Relaxed structures: RhPd4Ni4

Films of RhPd4Ni4 with (110) faces were cut to different thicknesses. Each has the bulk's composition, and bare surfaces. Indices refer to the conventional cell of the ordered crystal (I4/mmm). The in-plane lattice was held at the bulk's, and all atoms relaxed.

The (110) surface of RhPd4Ni4 (I4/mmm), 5.6 Å film, spin-polarized, relaxed in PBEsol:
9
Lattice="3.6576 0 0 -1.8288 5.6089 0 0 0 16.6525" pbc="T T F"
Pd 1.829 1.83 6.491
Pd 0 3.779 6.491
Ni 0 0 6.68
Rh 1.829 0 8.326
Ni 0 1.874 8.326
Ni 1.829 3.735 8.326
Ni 0 0 9.973
Pd 1.829 1.83 10.161
Pd 0 3.779 10.161

The (110) surface of RhPd4Ni4 (I4/mmm), 5.6 Å film, spin-polarized, relaxed in r2SCAN:
9
Lattice="3.6722 0 0 -1.8361 5.6615 0 0 0 16.6525" pbc="T T F"
Pd 1.836 1.835 6.472
Pd 0 3.826 6.472
Ni 0 0 6.669
Rh 1.836 0 8.326
Ni 0 1.912 8.326
Ni 1.836 3.749 8.326
Ni 0 0 9.983
Pd 1.836 1.835 10.181
Pd 0 3.826 10.181

The (110) surface of RhPd4Ni4 (I4/mmm), 11.2 Å film, spin-polarized, relaxed in PBEsol:
18
Lattice="3.6576 0 0 -1.8288 5.6089 0 0 0 22.2603" pbc="T T F"
Pd 1.829 1.833 6.488
Pd 0 3.776 6.488
Ni 0 0 6.676
Rh 1.829 0 8.313
Ni 0 1.854 8.316
Ni 1.829 3.755 8.316
Ni 0 0 10.151
Pd 1.829 1.819 10.151
Pd 0 3.79 10.151
Ni 1.829 0 12.109
Pd 0 1.819 12.109
Pd 1.829 3.79 12.109
Rh 0 0 13.947
Ni 1.829 1.854 13.945
Ni 0 3.755 13.945
Ni 1.829 0 15.584
Pd 0 1.833 15.773
Pd 1.829 3.776 15.773

The (110) surface of RhPd4Ni4 (I4/mmm), 16.8 Å film, spin-polarized, relaxed in PBEsol:
27
Lattice="3.6576 0 0 -1.8288 5.6089 0 0 0 27.8681" pbc="T T F"
Pd 1.829 1.833 6.487
Pd 0 3.776 6.487
Ni 0 0 6.674
Rh 1.829 0 8.312
Ni 0 1.853 8.315
Ni 1.829 3.756 8.315
Pd 1.829 1.819 10.149
Pd 0 3.79 10.149
Ni 0 0 10.157
Ni 1.829 0 12.115
Pd 0 1.823 12.107
Pd 1.829 3.786 12.107
Rh 0 0 13.934
Ni 1.829 1.832 13.934
Ni 0 3.777 13.934
Ni 1.829 0 15.753
Pd 0 1.823 15.761
Pd 1.829 3.786 15.761
Ni 0 0 17.711
Pd 1.829 1.819 17.719
Pd 0 3.79 17.719
Rh 1.829 0 19.556
Ni 0 1.853 19.553
Ni 1.829 3.756 19.553
Ni 0 0 21.194
Pd 1.829 1.833 21.381
Pd 0 3.776 21.381

The (110) surface of RhPd4Ni4 (I4/mmm), 16.8 Å film, spin-polarized, relaxed in r2SCAN:
27
Lattice="3.6722 0 0 -1.8361 5.6615 0 0 0 27.8681" pbc="T T F"
Pd 1.836 1.847 6.41
Pd 0 3.815 6.41
Ni 0 0 6.636
Rh 1.836 0 8.25
Ni 0 1.879 8.259
Ni 1.836 3.783 8.259
Ni 0 0 10.146
Pd 1.836 1.831 10.109
Pd 0 3.83 10.109
Ni 1.836 0 12.098
Pd 0 1.839 12.093
Pd 1.836 3.822 12.093
Rh 0 0 13.934
Ni 1.836 1.85 13.934
Ni 0 3.811 13.934
Ni 1.836 0 15.77
Pd 0 1.839 15.775
Pd 1.836 3.822 15.775
Ni 0 0 17.722
Pd 1.836 1.831 17.759
Pd 0 3.83 17.759
Rh 1.836 0 19.618
Ni 0 1.879 19.609
Ni 1.836 3.783 19.609
Ni 0 0 21.233
Pd 1.836 1.847 21.458
Pd 0 3.815 21.458

The (110) surface of RhPd4Ni4 (I4/mmm), 22.4 Å film, spin-polarized, relaxed in PBEsol:
36
Lattice="3.6576 0 0 -1.8288 5.6089 0 0 0 33.4759" pbc="T T F"
Pd 1.829 1.833 6.486
Pd 0 3.776 6.486
Ni 0 0 6.673
Rh 1.829 0 8.311
Ni 0 1.853 8.315
Ni 1.829 3.756 8.315
Pd 1.829 1.819 10.148
Pd 0 3.79 10.148
Ni 0 0 10.157
Ni 1.829 0 12.114
Pd 0 1.824 12.108
Pd 1.829 3.785 12.108
Rh 0 0 13.933
Ni 1.829 1.829 13.935
Ni 0 3.78 13.935
Ni 1.829 0 15.761
Pd 0 1.824 15.758
Pd 1.829 3.785 15.758
Ni 0 0 17.715
Pd 1.829 1.824 17.718
Pd 0 3.785 17.718
Rh 1.829 0 19.543
Ni 0 1.829 19.541
Ni 1.829 3.78 19.541
Ni 0 0 21.362
Pd 1.829 1.824 21.368
Pd 0 3.785 21.368
Ni 1.829 0 23.319
Pd 0 1.819 23.328
Pd 1.829 3.79 23.328
Rh 0 0 25.165
Ni 1.829 1.853 25.161
Ni 0 3.756 25.161
Ni 1.829 0 26.803
Pd 0 1.833 26.99
Pd 1.829 3.776 26.99

The (110) surface of RhPd4Ni4 (I4/mmm), 22.4 Å film, spin-polarized, relaxed in r2SCAN:
36
Lattice="3.6722 0 0 -1.8361 5.6615 0 0 0 33.4759" pbc="T T F"
Pd 1.836 1.847 6.386
Pd 0 3.815 6.386
Ni 0 0 6.616
Rh 1.836 0 8.228
Ni 0 1.879 8.235
Ni 1.836 3.783 8.235
Ni 0 0 10.123
Pd 1.836 1.832 10.084
Pd 0 3.83 10.084
Ni 1.836 0 12.073
Pd 0 1.84 12.069
Pd 1.836 3.822 12.069
Rh 0 0 13.906
Ni 1.836 1.847 13.91
Ni 0 3.814 13.91
Pd 0 1.838 15.747
Pd 1.836 3.823 15.747
Ni 1.836 0 15.752
Ni 0 0 17.723
Pd 1.836 1.838 17.729
Pd 0 3.823 17.729
Rh 1.836 0 19.57
Ni 0 1.847 19.566
Ni 1.836 3.814 19.566
Ni 0 0 21.403
Pd 1.836 1.84 21.407
Pd 0 3.822 21.407
Ni 1.836 0 23.353
Pd 0 1.832 23.392
Pd 1.836 3.83 23.392
Rh 0 0 25.248
Ni 1.836 1.879 25.241
Ni 0 3.783 25.241
Ni 1.836 0 26.86
Pd 0 1.847 27.09
Pd 1.836 3.815 27.09
